Relaxed structures: Ga2Se3

Sheets with different numbers of (100) layers were taken from layered Ga2Se3, stacked as in the bulk. Each sheet stands free in vacuum, and its atoms and in-plane lattice relaxed.

Ga2Se3 (C2/m), relaxed in r2SCAN+D3(BJ):
{"group": "C2/m", "cell": {"a": 13.48, "b": 3.689, "c": 10.169, "beta": 97.46}, "sites": [["Ga", "4i", 0.167, 0, 0.4138], ["Ga", "4i", 0.1747, 0.5, 0.067], ["Se", "4i", 0.0915, 0.5, 0.2553], ["Se", "4i", 0.1394, 0, 0.9122], ["Se", "4i", 0.152, 0.5, 0.5866]]}

Ga2Se3 (C2/m), relaxed in rVV10:
{"group": "C2/m", "cell": {"a": 13.556, "b": 3.779, "c": 10.195, "beta": 97.52}, "sites": [["Ga", "4i", 0.1641, 0, 0.4137], ["Ga", "4i", 0.1708, 0.5, 0.0641], ["Se", "4i", 0.0838, 0.5, 0.2541], ["Se", "4i", 0.1396, 0, 0.9057], ["Se", "4i", 0.1523, 0.5, 0.5918]]}

A sheet of Ga2Se3 (C2/m), 1 layer, relaxed in r2SCAN+D3(BJ):
10
Lattice="3.6902 0 0 0 10.1154 0 0 0 17.4689" pbc="T T F"
Se 1.845 2.433 6.581
Se 0 8.979 7.264
Se 1.845 5.691 7.442
Ga 0 3.905 7.617
Ga 1.845 0.384 7.716
Ga 0 8.858 9.752
Ga 1.845 5.337 9.851
Se 0 3.551 10.027
Se 1.845 0.263 10.205
Se 0 6.809 10.888

A sheet of Ga2Se3 (C2/m), 1 layer, relaxed in rVV10:
10
Lattice="3.7726 0 0 0 10.1223 0 0 0 17.4689" pbc="T T F"
Se 1.886 2.439 6.47
Se 0 8.915 7.262
Se 1.886 5.749 7.441
Ga 0 3.913 7.574
Ga 1.886 0.359 7.653
Ga 0 8.889 9.816
Ga 1.886 5.336 9.895
Se 0 3.499 10.028
Se 1.886 0.333 10.207
Se 0 6.809 10.999

A sheet of Ga2Se3 (C2/m), 2 layers, relaxed in r2SCAN+D3(BJ):
20
Lattice="3.6896 0 0 0 10.1287 0 0 0 24.1867" pbc="T T F"
Se 1.845 2.508 6.602
Se 0 9.038 7.214
Se 1.845 5.749 7.48
Ga 1.845 0.427 7.676
Ga 0 3.965 7.659
Ga 0 8.928 9.704
Ga 1.845 5.412 9.89
Se 0 3.626 10.079
Se 1.845 0.316 10.158
Se 0 6.905 10.884
Se 0 1.474 13.302
Se 1.845 8.064 14.029
Se 0 4.753 14.108
Ga 1.845 2.967 14.296
Ga 0 9.58 14.482
Ga 0 4.414 16.527
Ga 1.845 7.953 16.511
Se 1.845 2.631 16.707
Se 0 9.47 16.973
Se 1.845 5.871 17.585

A sheet of Ga2Se3 (C2/m), 2 layers, relaxed in rVV10:
20
Lattice="3.7755 0 0 0 10.148 0 0 0 24.1867" pbc="T T F"
Se 1.888 2.491 6.484
Se 0 8.959 7.196
Se 1.888 5.784 7.475
Ga 1.888 0.376 7.603
Ga 0 3.948 7.611
Ga 0 8.938 9.751
Ga 1.888 5.39 9.931
Se 0 3.551 10.078
Se 1.888 0.352 10.151
Se 0 6.89 10.993
Se 0 1.506 13.194
Se 1.888 8.043 14.036
Se 0 4.844 14.109
Ga 1.888 3.006 14.256
Ga 0 9.606 14.436
Ga 0 4.448 16.576
Ga 1.888 8.02 16.584
Se 1.888 2.611 16.712
Se 0 9.585 16.991
Se 1.888 5.904 17.703
